Crystal record: AcCuOTe (P4/nmm)

This crystal was derived from AcCuOS (P4/nmm) by replacing S by Te.

Method
The geometry is from r2SCAN (our DFT code, 590 eV cutoff) under symmetry constraints. Single-point runs followed with the hybrid HSE06 (our DFT code). Values from PBEsol (our DFT code) and PBEsol+U (VASP; U = 4 eV on Cu d) follow a separate relaxation.

Computing times, on virtual CPUs of a shared AMD EPYC server
Method | k-points | One run
r2SCAN (our DFT code) | 6×6×3 | 56 s on 1 CPU
PBEsol (our DFT code) | 6×6×3 | 48 s on 1 CPU
PBEsol+U (VASP) | 6×6×3 | not given
r2SCAN+D3(BJ)-ATM (our DFT code) | 6×6×3 | 92 s on 1 CPU
TASK (VASP) | 6×6×3 | not given
HSE06 (our DFT code) | 4×4×2 | 74 s on 2 CPUs
DD-r2SCANH (VASP) | 4×4×2 | not given
One run is the wall time to compute the 8-atom cell from scratch, at fixed geometry with those k-points, plus any analysis of its bands, orbitals and charges, which differs between methods. One run of DD-r2SCANH (VASP) leaves out the run for its permittivity.

Spin-orbit coupling is left out of the properties listed below, though the crystal holds Ac and Te.

Structure
{"space_group": "P4/nmm (No. 129, origin choice 1)", "abc_angstrom": [4.291, 4.291, 9.485], "angles": [90, 90, 90], "sites": [["O", "2b", 0, 0, 0.5], ["Te", "2c", 0, 0.5, 0.1653], ["Cu", "2a", 0, 0, 0], ["Ac", "2c", 0.5, 0, 0.3678]]}

Ac has 4 O at 2.48 Å.

Stability
At 0 K, r2SCAN finds a vibration that is very soft or unstable.

Properties
Property | Method and value
Band gap (eV) | r2SCAN gives 1.48, HSE06 gives 2.15, PBEsol gives 1.02, PBEsol+U gives 1.30
Formation energy (eV/atom) | r2SCAN gives −2.075, PBEsol gives −1.889
Volume per atom (Å³) | r2SCAN gives 21.83, PBEsol gives 20.90, PBEsol+U gives 21.01
Mean static permittivity | r2SCAN gives 17.1
Harmonic-mean electron mass (m_e) | r2SCAN gives 0.333, PBEsol gives 0.334, PBEsol+U gives 0.325
Harmonic-mean hole mass (m_e) | r2SCAN gives 0.46, PBEsol gives 0.36, PBEsol+U gives 0.36
Mean electronic permittivity | r2SCAN gives 7.40
Highest TO phonon at Γ (cm⁻¹) | r2SCAN gives 402, PBEsol gives 396

In r2SCAN the gap is direct; the valence edge is mainly Te p and Cu d.